Relaxed structures: CuIrCl6

In CuIrCl6, every Cl atom was replaced by Br or I. Each began in the structure of CuIrCl6, and the atoms and the lattice relaxed within its symmetry.

CuIrBr6 (C2/m), held on the lattice of CuIrCl6, relaxed in rev-vdW-DF2 (VASP):
{"group": "C2/m", "cell": {"a": 6.222, "b": 9.974, "c": 6.185, "beta": 113.56}, "sites": [["Br", "4i", 0.2316, 0.5, 0.2602], ["Br", "8j", 0.2421, 0.1743, 0.2469], ["Cu", "2a", 0, 0, 0], ["Ir", "2d", 0, 0.5, 0.5]]}
